Y2GaAl (P4/mmm)

Y2GaAl was derived from Y2ZnAl (P4/mmm) by replacing Zn by Ga.

Our DFT code relaxed the cell in r2SCAN, with our DFT code's soft PAW datasets, plane waves to 500 eV, Gaussian smearing of 0.1 eV. A copy was also relaxed with the hybrid HSE06 (our DFT code).

Computing times, on virtual CPUs of a shared AMD EPYC server
Method | k-points | One run
r2SCAN (our DFT code) | 10×10×5 | 24 s on 1 CPU
rSCAN (VASP) | 10×10×5 | not given
HSE06 (our DFT code) | 8×8×4 | 35 s on 2 CPUs
HSE12s (our DFT code) | 8×8×4 | 37 s on 2 CPUs
One run is the wall time to compute the 4-atom cell from scratch, at fixed geometry with those k-points, plus any analysis of its bands, orbitals and charges, which differs between methods.

The plasma energy is the unscreened one, from the bands' slopes on the Fermi surface, which was sampled on a fine grid of its own, and not on the k-mesh. It is not the plasmon's energy, which is shifted by transitions between bands. Among metals that have been measured, Drude fits to optical data mostly come within 10% of such values for simple and noble metals. They are up to about 40% lower for transition metals and their compounds, and lower still for strongly correlated ones. The mean over directions is a root mean square. The resistivity is only the part that phonons cause in a perfect, ordered crystal, by the Boltzmann equation with harmonic phonons and no thermal expansion. In tests, half of 74 compounds measured 1.1 to 2 times r2SCAN's value, or 1.2 to 2.1 times PBEsol's, in part from their defects. A quarter measured more, carbides often several times as much, and a few about a third less than was computed. The mean over directions is the inverse of the mean conductivity, and is near a polycrystal's value. HSE06 tends to make a metal's bands too wide and its moments too large, so a GGA is often nearer to measurement.

The crystal is tetragonal (P4/mmm). Its primitive cell in POSCAR format:
Y2GaAl
1.0
3.5765 0 0
0 3.5765 0
0 0 7.2047
Al Ga Y
1 1 2
Direct
0.5 0.5 0.5
0.5 0.5 0
0 0 0.2452
0 0 0.7548

Formation energy (eV/atom): r2SCAN gives −0.559, HSE06 gives −0.574
Volume per atom (Å³): r2SCAN gives 23.04, HSE06 gives 23.05
Resistivity from phonons at 300 K (mean over directions), in μΩ cm: r2SCAN gives 22.4
Drude plasma energy (mean over directions), in eV: r2SCAN gives 4.07

It has no band gap in r2SCAN, and the states at the Fermi level are mainly Y d. It has none in HSE06 or HSE12s either.

At 0 K, r2SCAN finds no imaginary vibration in a supercell of 128 atoms.